Relaxed structures: WMo3S4Se4

In WMo3S4Se4, one Mo atom in 6 (next to 3 S and 3 Se) was replaced by V, Cr or Fe. All runs used one cell of 24 atoms, in which the atoms and the lattice relaxed.

WMo3S4Se4 (Imm2), relaxed in r2SCAN+rVV10 (our DFT code):
{"group": "Imm2", "cell": {"a": 3.239, "b": 25.78, "c": 5.601}, "sites": [["Mo", "2b", 0, 0.5, 0.3176], ["Mo", "4d", 0, 0.2501, 0.6754], ["S", "4d", 0, 0.0601, 0.6582], ["S", "4d", 0, 0.3086, 0.3419], ["Se", "4d", 0, 0.1839, 0.3424], ["Se", "4d", 0, 0.4352, 0.6571], ["W", "2a", 0, 0, 0.3322]]}

WMo3S4Se4 (Imm2), relaxed in rVV10 (our DFT code):
{"group": "Imm2", "cell": {"a": 3.286, "b": 25.804, "c": 5.68}, "sites": [["Mo", "2a", 0, 0, 0.3152], ["Mo", "4d", 0, 0.2499, 0.6774], ["S", "4d", 0, 0.1907, 0.3439], ["S", "4d", 0, 0.4391, 0.6565], ["Se", "4d", 0, 0.066, 0.6547], ["Se", "4d", 0, 0.3172, 0.3445], ["W", "2b", 0, 0.5, 0.3307]]}

WMo3S4Se4 (Imm2), relaxed in vdW-DF2 (VASP):
{"group": "Imm2", "cell": {"a": 3.368, "b": 26.832, "c": 5.821}, "sites": [["Mo", "2b", 0, 0.5, 0.3139], ["Mo", "4d", 0, 0.2502, 0.6775], ["S", "4d", 0, 0.0587, 0.6558], ["S", "4d", 0, 0.307, 0.3441], ["Se", "4d", 0, 0.1848, 0.3445], ["Se", "4d", 0, 0.4363, 0.6551], ["W", "2a", 0, 0, 0.3317]]}

V substituting for Mo (next to 3 S and 3 Se) in WMo3S4Se4 (Imm2), 1 in 6, relaxed in r2SCAN+rVV10 (our DFT code):
24
Lattice="-3.2477 -0.0022 -5.6157 -3.2477 0.0023 5.6157 -1.6243 12.7056 -2.8014" pbc="T T T"
Se -4.872 11.038 -4.726
Mo -4.872 6.351 -4.627
Mo -3.248 -0.002 -3.835
S -3.214 4.893 -3.709
Se -3.22 8.016 -3.704
Se -3.249 1.668 -1.93
S -6.495 11.161 -1.915
S -3.249 11.162 -1.916
Mo -6.499 6.347 -1.815
Mo -3.245 6.347 -1.815
W -4.871 0.001 -0.944
W -1.624 0.003 -0.945
Se -1.624 4.654 -0.88
S -1.624 7.849 -0.881
Se -4.872 4.687 -0.845
S -4.872 7.811 -0.845
S -4.872 1.545 0.886
S -1.623 1.546 0.887
Se -4.872 11.043 0.887
V -4.872 6.355 0.992
Mo -3.248 0.002 1.78
S -3.282 4.895 1.906
Se -3.276 8.018 1.912
Se -3.246 1.671 3.686

V substituting for Mo (next to 3 S and 3 Se) in WMo3S4Se4 (Imm2), 1 in 6, relaxed in rVV10 (our DFT code):
24
Lattice="-3.2943 -0.0038 -5.6945 -3.2943 0.0037 5.6945 -1.6472 12.7547 -2.8373" pbc="T T T"
Se -4.941 11.055 -4.805
Mo -4.942 6.374 -4.676
Mo -3.294 -0.003 -3.905
S -3.26 4.899 -3.745
Se -3.267 8.072 -3.739
Se -3.296 1.698 -1.974
S -6.588 11.188 -1.951
S -3.295 11.189 -1.952
Mo -6.591 6.372 -1.825
Mo -3.292 6.372 -1.825
W -4.941 0.001 -0.969
W -1.647 0.002 -0.97
Se -1.647 4.647 -0.876
S -1.647 7.892 -0.877
Se -4.942 4.68 -0.84
S -4.942 7.852 -0.841
S -4.942 1.566 0.885
S -1.646 1.567 0.886
Se -4.942 11.062 0.886
V -4.942 6.38 1.022
Mo -3.294 0.002 1.788
S -3.329 4.903 1.95
Se -3.322 8.075 1.955
Se -3.292 1.703 3.72

V substituting for Mo (next to 3 S and 3 Se) in WMo3S4Se4 (Imm2), 1 in 6, relaxed in vdW-DF2 (VASP):
24
Lattice="-3.3759 -0.0058 -5.8361 -3.3759 0.0057 5.8361 -1.6879 13.2687 -2.9037" pbc="T T T"
Se -5.062 11.563 -4.937
Mo -5.065 6.632 -4.77
Mo -3.375 -0.004 -4.029
S -3.344 5.157 -3.815
Se -3.35 8.346 -3.81
Se -3.376 1.706 -2.04
S -6.75 11.698 -2.018
S -3.375 11.699 -2.019
Mo -6.755 6.625 -1.849
Mo -3.375 6.626 -1.849
W -5.063 0.001 -1.007
W -1.687 0.002 -1.007
Se -1.689 4.885 -0.876
S -1.689 8.147 -0.877
Se -5.065 4.917 -0.843
S -5.065 8.105 -0.841
S -5.063 1.573 0.883
S -1.686 1.574 0.884
Se -5.063 11.57 0.897
V -5.065 6.638 1.069
Mo -3.375 0.004 1.807
S -3.41 5.163 2.021
Se -3.404 8.352 2.026
Se -3.374 1.712 3.796

Cr substituting for Mo (next to 3 S and 3 Se) in WMo3S4Se4 (Imm2), 1 in 6, relaxed in r2SCAN+rVV10 (our DFT code):
24
Lattice="-3.2262 -0.002 -5.5782 -3.2262 0.0017 5.5782 -1.6125 12.8662 -2.7846" pbc="T T T"
Mo -4.839 12.862 -6.591
Se -4.838 11.188 -4.697
Mo -4.839 6.432 -4.603
S -3.171 4.968 -3.697
Se -3.181 8.095 -3.691
Se -3.228 1.677 -1.917
S -6.451 11.312 -1.904
S -3.226 11.313 -1.905
Mo -6.459 6.429 -1.802
Mo -3.219 6.429 -1.802
W -4.839 -0.001 -0.939
W -1.613 0.002 -0.94
Se -1.613 4.717 -0.875
S -1.613 7.955 -0.877
Se -4.839 4.771 -0.816
S -4.839 7.897 -0.821
S -4.84 1.55 0.881
S -1.612 1.552 0.882
Se -4.839 11.193 0.879
Cr -4.839 6.44 0.982
Mo -3.226 0 1.771
S -3.281 4.97 1.881
Se -3.271 8.097 1.887
Se -3.225 1.68 3.662

Cr substituting for Mo (next to 3 S and 3 Se) in WMo3S4Se4 (Imm2), 1 in 6, relaxed in rVV10 (our DFT code):
24
Lattice="-3.2736 -0.0011 -5.6583 -3.2735 0.001 5.6583 -1.6366 12.858 -2.8265" pbc="T T T"
Mo -4.91 12.854 -6.695
Se -4.909 11.149 -4.773
Mo -4.911 6.428 -4.665
S -3.219 4.947 -3.745
Se -3.23 8.124 -3.739
Se -3.275 1.707 -1.951
S -6.546 11.281 -1.937
S -3.274 11.283 -1.938
Mo -6.554 6.425 -1.824
Mo -3.267 6.426 -1.824
W -4.91 -0.001 -0.955
W -1.636 0.002 -0.956
Se -1.637 4.682 -0.883
S -1.637 7.969 -0.885
Se -4.911 4.735 -0.825
S -4.911 7.912 -0.829
S -4.911 1.571 0.891
S -1.635 1.573 0.891
Se -4.91 11.154 0.882
Cr -4.911 6.436 1.001
Mo -3.273 0 1.788
S -3.328 4.948 1.913
Se -3.318 8.125 1.92
Se -3.271 1.709 3.707

Cr substituting for Mo (next to 3 S and 3 Se) in WMo3S4Se4 (Imm2), 1 in 6, relaxed in vdW-DF2 (VASP):
24
Lattice="-3.3557 -0.0012 -5.8002 -3.3557 0.0017 5.8002 -1.6787 13.3888 -2.8965" pbc="T T T"
Mo -5.033 13.385 -6.882
Se -5.033 11.673 -4.903
Mo -5.035 6.695 -4.765
S -3.306 5.211 -3.822
Se -3.316 8.408 -3.817
Se -3.356 1.713 -2.01
S -6.711 11.808 -2.001
S -3.356 11.809 -2.002
Mo -6.718 6.69 -1.857
Mo -3.352 6.69 -1.857
W -5.033 -0.001 -0.986
W -1.677 0.001 -0.987
Se -1.679 4.932 -0.892
S -1.679 8.233 -0.893
Se -5.035 4.983 -0.838
S -5.035 8.179 -0.84
S -5.033 1.578 0.895
S -1.676 1.579 0.896
Se -5.034 11.677 0.895
Cr -5.035 6.703 1.04
Mo -3.355 0 1.814
S -3.408 5.212 1.978
Se -3.398 8.409 1.984
Se -3.353 1.716 3.79

Fe substituting for Mo (next to 3 S and 3 Se) in WMo3S4Se4 (Imm2), 1 in 6, spin-polarized, relaxed in r2SCAN+rVV10 (our DFT code):
24
Lattice="-3.2413 0.0044 -5.6069 -3.2412 -0.0044 5.6069 -1.6207 12.834 -2.8145" pbc="T T T"
Se -4.862 11.165 -4.742
Mo -4.862 6.411 -4.638
Mo -3.241 0.002 -3.831
S -3.198 4.964 -3.718
Se -3.226 8.089 -3.695
Se -3.243 1.673 -1.927
S -6.482 11.284 -1.933
S -3.241 11.285 -1.935
Mo -6.494 6.405 -1.814
Mo -3.231 6.405 -1.813
W -4.862 0 -0.945
W -1.621 0.002 -0.945
Se -1.621 4.697 -0.889
S -1.621 7.922 -0.884
Se -4.862 4.754 -0.85
S -4.862 7.878 -0.848
S -4.862 1.546 0.884
S -1.62 1.547 0.884
Se -4.862 11.162 0.864
Fe -4.861 6.434 0.979
Mo -3.241 -0.002 1.775
S -3.284 4.96 1.889
Se -3.256 8.086 1.912
Se -3.239 1.669 3.68

Fe substituting for Mo (next to 3 S and 3 Se) in WMo3S4Se4 (Imm2), 1 in 6, spin-polarized, relaxed in rVV10 (our DFT code):
24
Lattice="-3.2871 0.0038 -5.684 -3.287 -0.0035 5.684 -1.6441 12.8369 -2.8515" pbc="T T T"
Mo -4.931 12.837 -6.747
Se -4.931 11.135 -4.815
Mo -4.931 6.411 -4.694
S -3.231 4.962 -3.768
W -6.574 12.836 -3.815
Se -3.267 8.118 -3.738
Se -3.29 1.702 -1.965
S -6.574 11.262 -1.965
S -3.288 11.264 -1.967
Mo -6.587 6.411 -1.829
Mo -3.275 6.41 -1.828
Mo -4.931 12.834 -1.063
W -1.644 0.001 -0.965
Se -1.644 4.665 -0.893
S -1.644 7.947 -0.885
Se -4.931 4.732 -0.841
S -4.931 7.887 -0.836
S -4.931 1.566 0.889
S -1.643 1.568 0.889
Se -4.932 11.134 0.867
Fe -4.93 6.427 1.002
S -3.344 4.958 1.916
Se -3.308 8.114 1.946
Se -3.284 1.699 3.719

Fe substituting for Mo (next to 3 S and 3 Se) in WMo3S4Se4 (Imm2), 1 in 6, spin-polarized, relaxed in vdW-DF2 (VASP):
24
Lattice="-3.3704 -0.0012 -5.8295 -3.3703 0.0015 5.8294 -1.6858 13.348 -2.9126" pbc="T T T"
Mo -5.055 13.345 -6.935
Se -5.055 11.638 -4.944
Mo -5.058 6.662 -4.779
W -6.74 13.346 -3.916
S -3.326 5.213 -3.832
Se -3.361 8.393 -3.801
Se -3.371 1.707 -2.034
S -6.74 11.77 -2.027
S -3.37 11.771 -2.028
Mo -6.749 6.665 -1.852
Mo -3.365 6.665 -1.852
Mo -5.055 13.346 -1.106
W -1.684 -0.001 -1.003
Se -1.687 4.908 -0.889
Se -5.057 4.965 -0.855
S -1.687 8.198 -0.88
S -5.057 8.142 -0.836
S -5.054 1.573 0.885
S -1.684 1.573 0.886
Se -5.055 11.64 0.884
Fe -5.056 6.69 1.057
S -3.417 5.213 1.999
Se -3.383 8.395 2.029
Se -3.368 1.708 3.795
